Orthorhombic FeMn2O4 from first principles

The starting structure is Materials Project mp-38856.

Method
VASP relaxed the atoms and the lattice in PBE+U, with PBE PAW potentials (O, Mn_pv, Fe_pv), a 520 eV cutoff, Gaussian smearing of 0.05 eV, U = 3.9 eV on Mn d, U = 5.3 eV on Fe d and 5×5×5 k-points along the computed cell's own vectors. r2SCAN was run once at that geometry, with no U, from the same starting spins. The spins are collinear and spin–orbit coupling is left out, so no moment has an orbital part. An atom's moment is the part within a sphere round it, so the atoms' moments needn't add up to the cell's. In a test, such moments on V to Ni lay typically 0.2 to 0.4 μB from measured ordered moments. In a test, a search of spin orders like the one below ended with antiparallel spins for three in four known antiferromagnets, and with parallel ones for seven in eight ferromagnets.

Computing times, on virtual CPUs of a shared server
Method | k-points | Work | Runs | Total CPU time
PBE+U (VASP) | 5×5×5 | 1 cell of 14 atoms, relaxed | 7 | 76 min
r2SCAN (VASP) | 5×5×5 | 1 cell of 14 atoms, fixed geometry | 1 | 26 min
A total includes any relaxation, mostly from another method's geometry, and further runs for band edges, spin states, other properties or references, whose cells and meshes can differ.

A machine-learned potential finds that the relaxed structure, once disturbed, distorts and gains about 17 meV per atom or more. The relaxed crystal lies within 0.1 Å of the higher symmetry Imma. In a test of crystals so near a higher symmetry, about one in twenty had stopped over 1 meV per atom short of its minimum. In a metal, r2SCAN tends to overstate moments. The PBE+U formation energy is against the pure elements, each relaxed by the same method but with no U on Mn or Fe. It includes the fitted corrections of Wang et al. (2021) that the Materials Project uses: −0.687 eV for each O, −1.668 eV for each Mn and −2.256 eV for each Fe. In a test on known compounds, such values lay typically 0.05 eV per atom from measured enthalpies, and over 0.18 in one case of ten. It doesn't show whether the crystal is stable against other compounds.

Structure
The crystal is orthorhombic (Imm2). Its 14-atom cell in extended XYZ format, in Å:
14
Lattice="-3.0983 3.1443 4.1669 3.0983 -3.1443 4.1669 3.0983 3.1443 -4.1669" pbc="T T T"
O 4.506 1.572 0.088
O 1.691 1.572 0.088
O 3.098 2.959 1.934
O 0 2.975 2.221
O 3.098 0.185 1.934
O 0 0.169 2.221
O 1.422 1.572 4.077
O -1.422 1.572 4.077
Mn 0 4.716 1.085
Mn 3.098 -1.572 3.09
Mn 3.098 3.135 0.003
Mn 3.098 0.009 0.003
Fe -1.546 1.572 2.09
Fe 1.546 1.572 2.09

Spin moments in μB, in the same order of atoms:
PBE+U: 0.09 0.09 0.20 0.18 0.20 0.18 0.08 0.08 −4.52 4.59 −3.89 −3.89 4.27 4.27
r2SCAN: 0.10 0.10 0.22 0.18 0.22 0.18 0.08 0.08 −4.36 4.47 −3.73 −3.73 4.06 4.06

Results
Net spin moment of the 14-atom cell: PBE+U gives 2.00 μB, r2SCAN gives 2.00 μB
Formation energy: PBE+U gives −1.919 eV/atom
Volume: PBE+U gives 11.60 Å³ per atom

In PBE+U the state given has antiparallel spins that don't cancel, and no gap or one of under 0.1 eV. Its spins started with sizes of 5 μB on Mn and 5 μB on Fe. The crystal was first relaxed from a start with parallel spins, and two other patterns of signs were then tried at that geometry. The lower lay 65 meV per atom of Fe or Mn below the first state, so it was relaxed in its turn and is the one given. The first had parallel spins, with a net moment of 28.00 μB for this cell. An order that wasn't tried may lie lower. The relaxation kept the symmetry of the atoms and their starting spins. Any distortions of under 0.02 Å were then averaged out. The crystal started in the space group Imma and ended in Imm2. That change may belong to this one state at 0 K, and need not be seen in a sample.

Experiment
The measured ordered moment of Mn is 4.65 μB at 10 K (Zhang et al., 2023; on samples of about this composition whose sites are disordered; it includes the orbital moment).